Orthorhombic V6Ga2C from first principles

This crystal was built from V6Al2C (Immm) by replacing Al by Ga.

How was it computed?
The geometry is from PBEsol (our DFT code, 420 eV cutoff) under symmetry constraints. Values from the hybrid HSE06 (our DFT code), the machine-learned potential PET-OMat-S and r2SCAN (our DFT code) follow a separate relaxation.

Computing times, on virtual CPUs of a shared AMD EPYC server
Method | k-points | One run
PBEsol (our DFT code) | 8×8×8 | 42 s on 1 CPU
r2SCAN (our DFT code) | 8×8×8 | 42 s on 1 CPU
HSE06 (our DFT code) | 8×8×8 | 74 s on 8 CPUs
PET-OMat-S | n/a | under 1 s on 1 CPU
One run is the wall time to compute the 9-atom cell from scratch, at fixed geometry with those k-points, plus any analysis of its bands, orbitals and charges, which differs between methods.

The relaxed crystal lies within 0.1 Å of the higher symmetry I4/mmm. In a test of crystals so near a higher symmetry, about one in twenty had stopped over 1 meV per atom short of its minimum. Relaxed with PBEsol (VASP) in place of PBEsol (our DFT code), this cell has proportions that differ by 3%, so its geometry is uncertain. The formation energy's elemental references include diamond-cubic C. HSE06 tends to make a metal's bands too wide and its moments too large, so a GGA is often nearer to measurement. The density of states is a broadened average over interpolated bands, and can be 20% or more from the value at the Fermi level itself. A review of the runs doubts the density of states from PBEsol (our DFT code), as the cell's symmetry or starting geometry may have kept it from a lower structure.

Where are the atoms?
Orthorhombic, Immm (No. 71), with a = 5.708 Å, b = 5.736 Å, c = 6.868 Å
C 2a (0, 0, 0)
Ga 4j (0, 1/2, 0.249)
V 4i (0, 0, 0.285), 8n (0.250, 0.249, 0)

What is known of its stability?
At 0 K, PBEsol finds it unstable against strain, though r2SCAN finds no imaginary vibration at the zone centre.

What does the calculation predict?
Property | PBEsol | HSE06 | PET-OMat-S | r2SCAN
Formation energy (eV/atom) | −0.319 | −0.396 | −0.291 | −0.349
Volume per atom (Å³) | 12.49 | 12.56 | 12.97 | 12.73
Density of states at E_F (states/eV per atom) | 0.83 | 0.30 | n/a | 0.62
Highest phonon at Γ (cm⁻¹) | 762 | n/a | 724 | 736

It has no band gap in PBEsol, and the states at the Fermi level are mainly V d. It has none in HSE06 either. In VASP, PBEsol gives a density of states at E_F of 0.76 states/eV per atom.